Crystal record: Pb2C (Imma)

This crystal was modelled from Ge2C (Imma; itself made from Ge by substitution) by replacing Ge by Pb.

How was it computed?
We optimised the atoms and lattice with plane-wave PBEsol in VASP, keeping the symmetry.

Computing times, on virtual CPUs of a shared server
Method | k-points | One run
PBEsol (VASP) | 13×13×13 | 2.3 min on 16 CPUs
One run is the wall time to compute the 6-atom cell from scratch, at fixed geometry with those k-points, plus any analysis of its bands, orbitals and charges, which differs between methods.

The cell's proportions changed by 24% as it relaxed. A machine-learned potential finds that this structure, once disturbed, distorts and gains at least 366 meV per atom. The density of states is a broadened average over interpolated bands, and can be 20% or more from the value at the Fermi level itself. The formation energy's elemental references include diamond-cubic C.

What does the calculation predict?
Formation energy (eV/atom): PBEsol gives 0.791
Volume per atom (Å³): PBEsol gives 23.96
Density of states at E_F (states/eV per atom): PBEsol gives 0.42

It has no band gap in PBEsol, and the states at the Fermi level are mainly Pb p. The machine-learned potential PET-OMAD-S has no result, as it relaxes the crystal to another structure.

What is known of its stability?
At 0 K, local-orbital LDA in the program CP2K finds it unstable against strain. In PBEsol it is unstable against its elements.

Where are the atoms?
The crystal is orthorhombic (Imma). Its primitive cell in JSON:
{"lattice_angstrom": [[-2.8357, 0.0, 0.0], [0.0, 0.0, -7.526], [1.4178, -6.7369, -3.763]], "species": ["C", "C", "Pb", "Pb", "Pb", "Pb"], "fractional": [[0.25, 0.9677, 0.5], [0.75, 0.0323, 0.5], [0.3796, 0.5814, 0.7591], [0.6204, 0.4186, 0.2409], [0.1204, 0.8405, 0.2409], [0.8796, 0.1595, 0.7591]]}